Orthorhombic Sn3Hf3C4Ge2 from first principles

This crystal was built from Sn3Si3C4Ge2 (Pmm2; itself made from SiC by substitution) by replacing Si by Hf.

Method
VASP relaxed the cell in r2SCAN, with PBE PAW potentials (C, Ge_d, Sn_d, Hf_pv), a 520 eV cutoff, Gaussian smearing of 0.1 eV. A copy was also relaxed with PBEsol (VASP) and the machine-learned potential SevenNet-0.

Computing times, on virtual CPUs of a shared AMD EPYC server
Method | k-points | One run
r2SCAN (VASP) | 9×9×2 | 4.7 min on 8 CPUs
PBEsol (VASP) | 9×9×2 | 2.6 min on 12 CPUs
SevenNet-0 | n/a | under 1 s on 1 CPU
One run is the wall time to compute the 12-atom cell from scratch, at fixed geometry with those k-points, plus any analysis of its bands, orbitals and charges, which differs between methods.

The cell's proportions changed by 33% as it relaxed. A machine-learned potential finds that this structure, once disturbed, distorts and gains at least 62 meV per atom. The formation energy's elemental references include diamond-cubic C. The density of states is a broadened average over interpolated bands, and can be 20% or more from the value at the Fermi level itself.

Structure
The crystal is orthorhombic (Pmm2). Its primitive cell in JSON:
{"lattice_angstrom": [[3.6579, 0.0, 0.0], [0.0, 3.8057, 0.0], [0.0, 0.0, 16.7384]], "species": ["C", "C", "C", "C", "Hf", "Hf", "Hf", "Ge", "Ge", "Sn", "Sn", "Sn"], "fractional": [[0.0, 0.0, 0.0396], [0.5, 0.5, 0.176], [0.0, 0.0, 0.3259], [0.5, 0.5, 0.4634], [0.0, 0.5, 0.3949], [0.5, 0.0, 0.5209], [0.0, 0.5, 0.1065], [0.0, 0.0, 0.647], [0.5, 0.5, 0.8588], [0.5, 0.0, 0.2507], [0.0, 0.5, 0.7496], [0.5, 0.0, 0.9667]]}

Properties
Property | r2SCAN | PBEsol | SevenNet-0
Formation energy (eV/atom) | 0.124 | 0.227 | 0.121
Volume per atom (Å³) | 19.42 | 19.18 | 19.56
Density of states within 0.4 eV of E_F (states/eV per atom) | 0.26 | 0.29 | n/a

It has no band gap in r2SCAN.

Stability
At 0 K, SevenNet-0 finds almost no stiffness against one strain. In r2SCAN it is unstable against its elements.